Relaxed structures: Ta2Ir2AlSb

Films of Ta2Ir2AlSb with (110) faces were cut to different thicknesses. Each has the bulk's composition, and bare surfaces. Indices refer to the conventional cell of the ordered crystal (I-42d). The in-plane lattice was held at the bulk's, and all atoms relaxed.

Ta2Ir2AlSb (I-42d), relaxed in PBEsol:
{"group": "I-42d", "cell": {"a": 6.08, "c": 12.163}, "sites": [["Al", "4a", 0, 0, 0], ["Ir", "8d", 0.2426, 0.25, 0.125], ["Sb", "4b", 0, 0, 0.5], ["Ta", "8c", 0, 0, 0.2454]]}

Ta2Ir2AlSb (I-42d), relaxed in r2SCAN+D3(BJ)-ATM:
{"group": "I-42d", "cell": {"a": 6.092, "c": 12.19}, "sites": [["Al", "4a", 0, 0, 0], ["Ir", "8d", 0.2427, 0.25, 0.125], ["Sb", "4b", 0, 0, 0.5], ["Ta", "8c", 0, 0, 0.2451]]}

The (110) surface of Ta2Ir2AlSb (I-42d), 4.3 Å film, relaxed in r2SCAN:
12
Lattice="7.4785 -0.0008 0 -2.4957 7.0498 0 0 0 15.213" pbc="T T F"
Sb -2.426 6.975 6.148
Ir -0.02 2.679 6.646
Al 2.424 3.6 6.641
Ta 0.009 5.278 6.653
Ir 2.441 6.185 6.7
Ta 5.04 1.718 6.752
Ta 1.301 1.719 8.461
Ir -1.298 6.185 8.513
Ir 3.719 2.678 8.567
Al 6.163 3.6 8.572
Ta 3.748 5.277 8.56
Sb 1.314 6.975 9.065

The (110) surface of Ta2Ir2AlSb (I-42d), 4.3 Å film, relaxed in PBEsol:
12
Lattice="7.4474 0 0 -2.4846 7.0208 0 0 0 15.213" pbc="T T F"
Sb -2.418 6.941 6.146
Ir -0.023 2.674 6.633
Al 2.413 3.592 6.639
Ta 0.004 5.263 6.645
Ir 2.429 6.157 6.703
Ta 5.034 1.701 6.784
Ta 1.311 1.701 8.429
Ir -1.294 6.157 8.51
Ir 3.701 2.674 8.58
Al 6.136 3.592 8.574
Ta 3.728 5.263 8.568
Sb 1.306 6.941 9.067

The (110) surface of Ta2Ir2AlSb (I-42d), 4.3 Å film, relaxed in r2SCAN+D3(BJ)-ATM:
12
Lattice="7.4642 -0.0003 0 -2.4904 7.0365 0 0 0 15.213" pbc="T T F"
Sb -2.421 6.959 6.147
Ir -0.018 2.673 6.636
Al 2.43 3.588 6.633
Ta 0.005 5.27 6.651
Ir 2.435 6.174 6.696
Ta 5.025 1.722 6.751
Ta 1.292 1.722 8.462
Ir -1.297 6.174 8.517
Ir 3.714 2.673 8.577
Al 6.162 3.588 8.58
Ta 3.737 5.27 8.562
Sb 1.311 6.959 9.066

The (110) surface of Ta2Ir2AlSb (I-42d), 6.4 Å film, relaxed in r2SCAN:
18
Lattice="7.4785 -0.0008 0 -2.4957 7.0498 0 0 0 17.3624" pbc="T T F"
Sb -2.409 6.949 6.252
Ta 5.071 1.751 6.627
Ta -0.026 5.233 6.609
Ir -0.018 2.67 6.67
Al 2.363 3.626 6.666
Ir 2.453 6.161 6.661
Ir 3.8 2.661 8.615
Sb 3.69 0.034 8.681
Ta 1.204 1.791 8.681
Al -1.244 3.522 8.681
Ta 3.762 5.269 8.681
Ir -1.246 6.104 8.747
Al 7.34 0.086 10.697
Ir -0.032 2.65 10.692
Ta 0.036 5.209 10.736
Ir 2.484 6.205 10.701
Ta 5.028 1.802 10.754
Sb 2.615 3.476 11.11

The (110) surface of Ta2Ir2AlSb (I-42d), 6.4 Å film, relaxed in PBEsol:
18
Lattice="7.4474 0 0 -2.4846 7.0208 0 0 0 17.3624" pbc="T T F"
Sb -2.404 6.924 6.266
Ta 5.049 1.74 6.646
Ta -0.027 5.212 6.614
Ir -0.016 2.66 6.672
Al 2.367 3.599 6.661
Ir 2.438 6.132 6.659
Ir 3.777 2.656 8.621
Sb 3.676 0.034 8.681
Ta 1.203 1.782 8.681
Al -1.239 3.508 8.681
Ta 3.741 5.252 8.681
Ir -1.247 6.085 8.741
Al 7.326 0.078 10.702
Ta 5.006 1.797 10.748
Ir -0.032 2.638 10.69
Ta 0.041 5.191 10.717
Ir 2.477 6.187 10.704
Sb 2.599 3.467 11.097

The (110) surface of Ta2Ir2AlSb (I-42d), 6.4 Å film, relaxed in r2SCAN+D3(BJ)-ATM:
18
Lattice="7.4642 -0.0003 0 -2.4904 7.0365 0 0 0 17.3624" pbc="T T F"
Sb -2.403 6.936 6.256
Ta 5.056 1.752 6.622
Ta -0.026 5.224 6.607
Ir -0.017 2.663 6.669
Al 2.362 3.617 6.663
Ir 2.45 6.151 6.66
Ir 3.793 2.657 8.616
Sb 3.684 0.034 8.681
Ta 1.203 1.788 8.681
Al -1.241 3.515 8.681
Ta 3.755 5.26 8.681
Ir -1.243 6.093 8.746
Al 7.33 0.085 10.699
Ir -0.029 2.646 10.693
Ta 0.032 5.204 10.74
Ir 2.479 6.193 10.703
Ta 5.018 1.8 10.755
Sb 2.611 3.47 11.107

The (110) surface of Ta2Ir2AlSb (I-42d), 8.6 Å film, relaxed in r2SCAN:
24
Lattice="7.4785 -0.0008 0 -2.4957 7.0498 0 0 0 19.5119" pbc="T T F"
Sb -2.402 6.967 6.231
Ta 5.059 1.753 6.587
Ta -0.006 5.245 6.606
Ir -0.051 2.683 6.69
Al 2.349 3.633 6.682
Ir 2.456 6.195 6.706
Ta 1.19 1.729 8.642
Ir 3.791 2.658 8.593
Ta 3.822 5.289 8.645
Al -1.244 3.524 8.704
Ir -1.252 6.124 8.705
Sb 3.718 0.019 8.769
Sb 2.47 3.544 10.743
Ir -0.004 2.599 10.807
Al -2.492 7.049 10.808
Ta 5.07 1.764 10.867
Ta -0.058 5.254 10.87
Ir 2.543 6.183 10.919
Al 3.597 0.108 12.83
Ir 3.704 2.67 12.806
Ir -1.298 6.208 12.822
Ta 1.242 1.72 12.906
Ta 3.811 5.278 12.925
Sb -1.154 3.442 13.281

The (110) surface of Ta2Ir2AlSb (I-42d), 8.6 Å film, relaxed in PBEsol:
24
Lattice="7.4474 0 0 -2.4846 7.0208 0 0 0 19.5119" pbc="T T F"
Sb -2.396 6.941 6.253
Ta 5.034 1.748 6.601
Ta -0.007 5.227 6.619
Ir -0.048 2.671 6.696
Al 2.346 3.615 6.685
Ir 2.446 6.169 6.71
Ta 1.194 1.723 8.644
Ir 3.776 2.647 8.599
Al -1.238 3.51 8.712
Ta 3.802 5.267 8.65
Ir -1.248 6.1 8.708
Sb 3.703 0.017 8.775
Sb 2.46 3.528 10.737
Ir -0.005 2.59 10.804
Al -2.48 7.02 10.8
Ta 5.045 1.756 10.862
Ta -0.048 5.234 10.868
Ir 2.534 6.157 10.913
Al 3.588 0.104 12.827
Ir 3.688 2.658 12.802
Ir -1.29 6.182 12.816
Ta 1.235 1.717 12.893
Ta 3.792 5.259 12.911
Sb -1.154 3.431 13.259

The (110) surface of Ta2Ir2AlSb (I-42d), 8.6 Å film, relaxed in r2SCAN+D3(BJ)-ATM:
24
Lattice="7.4642 -0.0003 0 -2.4904 7.0365 0 0 0 19.5119" pbc="T T F"
Sb -2.396 6.953 6.237
Ta 5.046 1.753 6.586
Ta -0.007 5.236 6.608
Ir -0.05 2.677 6.69
Al 2.347 3.625 6.683
Ir 2.452 6.184 6.706
Ta 1.189 1.726 8.643
Ir 3.784 2.653 8.596
Ta 3.814 5.28 8.647
Al -1.241 3.517 8.705
Ir -1.249 6.113 8.708
Sb 3.711 0.018 8.771
Sb 2.466 3.537 10.741
Ir -0.004 2.595 10.804
Al -2.486 7.035 10.807
Ta 5.06 1.762 10.865
Ta -0.056 5.245 10.869
Ir 2.539 6.172 10.916
Al 3.592 0.107 12.829
Ir 3.697 2.665 12.806
Ir -1.295 6.195 12.822
Ta 1.239 1.718 12.904
Ta 3.8 5.271 12.926
Sb -1.151 3.435 13.275

The (110) surface of Ta2Ir2AlSb (I-42d), 10.7 Å film, relaxed in r2SCAN:
30
Lattice="7.4785 -0.0008 0 -2.4957 7.0498 0 0 0 21.6614" pbc="T T F"
Sb -2.404 6.972 6.228
Ta 5.051 1.767 6.58
Ta -0.016 5.243 6.587
Ir -0.057 2.682 6.692
Al 2.338 3.632 6.682
Ir 2.455 6.195 6.676
Ir 3.79 2.653 8.61
Ta 3.818 5.278 8.631
Sb 3.714 0.014 8.722
Ta 1.189 1.738 8.657
Al -1.241 3.524 8.711
Ir -1.249 6.124 8.698
Ta 5.04 1.723 10.831
Ir -0.016 2.606 10.801
Sb 2.504 3.516 10.831
Ta -0.03 5.307 10.831
Al -2.488 7.044 10.831
Ir 2.521 6.195 10.86
Sb 6.209 3.543 12.939
Ta 1.28 1.689 13.03
Ta 3.741 5.348 13.005
Ir -1.207 6.183 12.963
Al 1.246 7.043 12.95
Ir 3.746 2.591 13.051
Ir -0.038 2.668 14.986
Al 2.339 3.633 14.98
Ir 2.435 6.208 14.969
Ta 5.002 1.698 15.081
Ta 0.034 5.315 15.075
Sb -2.392 6.99 15.433

The (110) surface of Ta2Ir2AlSb (I-42d), 10.7 Å film, relaxed in PBEsol:
30
Lattice="7.4474 0 0 -2.4846 7.0208 0 0 0 21.6614" pbc="T T F"
Sb -2.401 6.947 6.25
Ta 5.027 1.76 6.597
Ta -0.017 5.226 6.602
Ir -0.054 2.67 6.703
Al 2.335 3.616 6.689
Ir 2.443 6.17 6.686
Ir 3.774 2.643 8.619
Ta 3.797 5.257 8.642
Sb 3.698 0.013 8.735
Ta 1.191 1.732 8.664
Al -1.236 3.511 8.721
Ir -1.246 6.1 8.706
Ta 5.017 1.718 10.831
Ir -0.012 2.595 10.799
Sb 2.497 3.499 10.831
Ta -0.024 5.281 10.831
Al -2.474 7.014 10.831
Ir 2.513 6.167 10.862
Sb 6.184 3.53 12.926
Al 1.241 7.015 12.94
Ta 1.274 1.687 13.02
Ir 3.731 2.581 13.043
Ta 3.727 5.32 12.997
Ir -1.203 6.16 12.956
Ir -0.039 2.659 14.975
Al 2.333 3.613 14.972
Ir 2.428 6.181 14.958
Ta 4.98 1.694 15.065
Ta 0.031 5.294 15.059
Sb -2.387 6.966 15.411

The (110) surface of Ta2Ir2AlSb (I-42d), 10.7 Å film, relaxed in r2SCAN+D3(BJ)-ATM:
30
Lattice="7.4642 -0.0003 0 -2.4904 7.0365 0 0 0 21.6614" pbc="T T F"
Sb -2.399 6.959 6.236
Ta 5.037 1.767 6.581
Ta -0.017 5.235 6.59
Ir -0.057 2.676 6.695
Al 2.336 3.624 6.685
Ir 2.451 6.184 6.679
Ir 3.782 2.648 8.615
Ta 3.81 5.269 8.636
Sb 3.708 0.014 8.727
Ta 1.188 1.735 8.66
Al -1.239 3.517 8.715
Ir -1.246 6.113 8.703
Ta 5.03 1.721 10.831
Ir -0.015 2.601 10.801
Sb 2.499 3.509 10.831
Ta -0.028 5.296 10.831
Al -2.482 7.031 10.831
Ir 2.517 6.182 10.861
Sb 6.198 3.536 12.934
Al 1.245 7.031 12.947
Ta 1.278 1.687 13.025
Ir 3.739 2.587 13.046
Ta 3.734 5.337 13.001
Ir -1.205 6.172 12.958
Ir -0.038 2.663 14.983
Al 2.337 3.625 14.977
Ir 2.432 6.197 14.966
Ta 4.989 1.698 15.08
Ta 0.033 5.306 15.071
Sb -2.386 6.976 15.426
